Computed properties of Hg2NCl (P63/mmc)

This crystal was built from Hg2NBr (P63/mmc) by replacing Br by Cl.

How was it computed?
The geometry is from HSE06 (our DFT code, 420 eV cutoff) under symmetry constraints. Single-point runs followed with the hybrid DSH+SOC (our DFT code). Values from r2SCAN (our DFT code) follow a separate relaxation.

Computing times, on virtual CPUs of a shared AMD EPYC server
Method | k-points | One run
HSE06 (our DFT code) | 4×4×2 | 51 s on 4 CPUs
r2SCAN (our DFT code) | 4×4×2 | 45 s on 1 CPU
GLLB-SC (GPAW) | 4×4×2 | not given
DSH+SOC (our DFT code) | 2×2×1 | 2.6 min on 4 CPUs
One run is the wall time to compute the 16-atom cell from scratch, at fixed geometry with those k-points, plus any analysis of its bands, orbitals and charges, which differs between methods. One run of DSH+SOC (our DFT code) leaves out the run for its permittivity.

DSH is the doubly screened hybrid on PBE, with full exact exchange at short range, a share 1/ε∞ at long range, and a range that follows from the valence electrons' density. By the cell's electronic permittivity in r2SCAN, 1/ε∞ is 23.4%.

What does the calculation predict?
Property | Method and value
Band gap (eV) | HSE06 gives 2.52, r2SCAN gives 1.63, DSH+SOC gives 3.42
Formation energy (eV/atom) | HSE06 gives 0.104, r2SCAN gives 0.052
Volume per atom (Å³) | HSE06 gives 26.56, r2SCAN gives 26.53
Harmonic-mean electron mass (m_e) | HSE06 gives 0.355, r2SCAN gives 0.340
Harmonic-mean hole mass (m_e) | HSE06 gives 0.97, r2SCAN gives 1.00

In HSE06 the gap is indirect.

What is known of its stability?
At 0 K, PBEsol in our DFT code finds a vibration that is very soft or unstable. In HSE06 it is unstable against its elements.

Where are the atoms?
The crystal is hexagonal (P63/mmc). Its primitive cell in extended XYZ format, in Å:
16
Lattice="6.6071 0 0 -3.3036 5.7219 0 0 0 11.24" pbc="T T T"
N 0 3.815 0.777
N 3.304 1.907 10.463
N 3.304 1.907 6.397
N 0 3.815 4.843
Cl 0 0 0
Cl 0 0 5.62
Cl 0 3.815 8.43
Cl 3.304 1.907 2.81
Hg 0 3.815 2.81
Hg 3.304 1.907 8.43
Hg 3.304 0 0
Hg 1.652 2.861 5.62
Hg -1.652 2.861 0
Hg 3.304 0 5.62
Hg 1.652 2.861 0
Hg -1.652 2.861 5.62